Relaxed structures: AgSb2Te4

Sheets with different numbers of (0001) layers were taken from layered AgSb2Te4, stacked as in the bulk. Indices refer to the conventional cell of the ordered crystal (R-3m). Each sheet stands free in vacuum, and its atoms and in-plane lattice relaxed.

AgSb2Te4 (R-3m), relaxed in rVV10 (our DFT code):
{"group": "R-3m", "cell": {"a": 4.346, "c": 40.137}, "sites": [["Ag", "3a", 0, 0, 0], ["Sb", "6c", 0, 0, 0.4231], ["Te", "6c", 0, 0, 0.1337], ["Te", "6c", 0, 0, 0.2927]]}

AgSb2Te4 (R-3m), relaxed in optB88-vdW (SIESTA):
{"group": "R-3m", "cell": {"a": 4.349, "c": 40.135}, "sites": [["Ag", "3a", 0, 0, 0], ["Sb", "6c", 0, 0, 0.4225], ["Te", "6c", 0, 0, 0.1333], ["Te", "6c", 0, 0, 0.2931]]}

A sheet of AgSb2Te4 (R-3m), 1 layer, relaxed in r2SCAN+D3(BJ) (our DFT code):
7
Lattice="4.2188 0 0 -2.1094 3.6536 0 0 0 23.7322" pbc="T T F"
Te 0 0 6.589
Sb 2.109 1.218 8.312
Te 0 2.436 10.228
Ag 0 0 11.866
Te 2.109 1.218 13.504
Sb 0 2.436 15.42
Te 0 0 17.143

A sheet of AgSb2Te4 (R-3m), 1 layer, relaxed in rVV10 (our DFT code):
7
Lattice="4.3056 0 0 -2.1528 3.7287 0 0 0 23.7322" pbc="T T F"
Te 0 0 6.484
Sb 2.153 1.243 8.238
Te 0 2.486 10.208
Ag 0 0 11.866
Te 2.153 1.243 13.524
Sb 0 2.486 15.494
Te 0 0 17.248

A sheet of AgSb2Te4 (R-3m), 1 layer, relaxed in optB88-vdW (SIESTA):
7
Lattice="4.3074 0 0 -2.1537 3.7304 0 0 0 23.7322" pbc="T T F"
Te 0 0 6.49
Sb 2.154 1.243 8.258
Te 0 2.487 10.222
Ag 0 0 11.866
Te 2.154 1.243 13.511
Sb 0 2.487 15.474
Te 0 0 17.243

A sheet of AgSb2Te4 (R-3m), 2 layers, relaxed in r2SCAN+D3(BJ) (our DFT code):
14
Lattice="4.2179 0 0 -2.1089 3.6528 0 0 0 37.1112" pbc="T T F"
Te 0 0 6.498
Sb 2.109 1.218 8.223
Te 0 2.435 10.142
Ag 0 0 11.772
Te 2.109 1.218 13.422
Sb 0 2.435 15.337
Te 0 0 17.075
Te 2.109 1.218 20.036
Sb 0 2.435 21.774
Te 0 0 23.689
Ag 2.109 1.218 25.339
Te 0 2.435 26.969
Sb 0 0 28.889
Te 2.109 1.218 30.613

A sheet of AgSb2Te4 (R-3m), 2 layers, relaxed in rVV10 (our DFT code):
14
Lattice="4.3215 0 0 -2.1607 3.7425 0 0 0 37.1112" pbc="T T F"
Te 0 0 6.446
Sb 2.161 1.248 8.191
Te 0 2.495 10.167
Ag 0 0 11.793
Te 2.161 1.248 13.463
Sb 0 2.495 15.427
Te 0 0 17.204
Te 2.161 1.248 19.907
Sb 0 2.495 21.684
Te 0 0 23.648
Ag 2.161 1.248 25.318
Te 0 2.495 26.945
Sb 0 0 28.921
Te 2.161 1.248 30.666

A sheet of AgSb2Te4 (R-3m), 2 layers, relaxed in optB88-vdW (SIESTA):
14
Lattice="4.3269 0 0 -2.1634 3.7472 0 0 0 37.1112" pbc="T T F"
Te 0 0 6.451
Sb 2.163 1.249 8.208
Te 0 2.498 10.176
Ag 0 0 11.786
Te 2.163 1.249 13.44
Sb 0 2.498 15.401
Te 0 0 17.183
Te 2.163 1.249 19.928
Sb 0 2.498 21.711
Te 0 0 23.671
Ag 2.163 1.249 25.325
Te 0 2.498 26.935
Sb 0 0 28.903
Te 2.163 1.249 30.66
